Relaxed structures: MoGeSi

The amount of W in MoGeSi was varied, by putting it in place of one Mo atom (next to 5 Ge and 4 Si) in cells of 24 and 12 atoms. In each cell the atoms and the lattice relaxed.

W substituting for Mo (next to 5 Ge and 4 Si) in MoGeSi (Pmn21), 12.5% W, relaxed in LDA (VASP):
24
Lattice="6.7251 0 0 3.3626 -6.1565 0.0015 -3.3626 0.002 -8.4135" pbc="T T T"
Ge -1.687 -0.741 -8.067
Ge 1.687 -0.741 -8.067
Si 0 -5.02 -7.338
Si 3.363 -5.021 -7.343
Mo 1.682 -3.113 -6.967
Mo 5.043 -3.113 -6.967
Mo 1.682 -6.113 -5.662
Mo 5.043 -6.113 -5.662
Ge 0 -1.931 -5.288
Ge 3.363 -1.93 -5.286
Si 1.683 -3.753 -4.53
Si 5.043 -3.753 -4.53
Ge 3.363 -5.416 -3.863
Ge 6.725 -5.414 -3.87
Si 1.679 -1.131 -3.134
Si 5.046 -1.131 -3.134
Mo 3.363 -3.042 -2.758
Mo 6.725 -3.042 -2.759
Mo 0 -0.044 -1.458
W 3.363 -0.044 -1.456
Ge 5.042 -4.222 -1.079
Ge 8.409 -4.222 -1.079
Si 3.363 -2.4 -0.321
Si 6.725 -2.403 -0.324

W substituting for Mo (next to 5 Ge and 4 Si) in MoGeSi (Pmn21), 25% W, relaxed in LDA (VASP):
12
Lattice="3.3639 0 0 0 6.1601 -0.003 0 -0.004 8.4116" pbc="T T T"
Ge 1.682 5.411 0.348
Si 0 1.133 1.069
Mo 1.682 3.041 1.444
Mo 1.682 0.041 2.751
Ge 0 4.224 3.122
Si 1.682 2.404 3.88
Ge 0 0.742 4.542
Si 1.682 5.029 5.273
Mo 0 3.115 5.652
W 0 6.11 6.953
Ge 1.682 1.934 7.33
Si 0 3.753 8.088
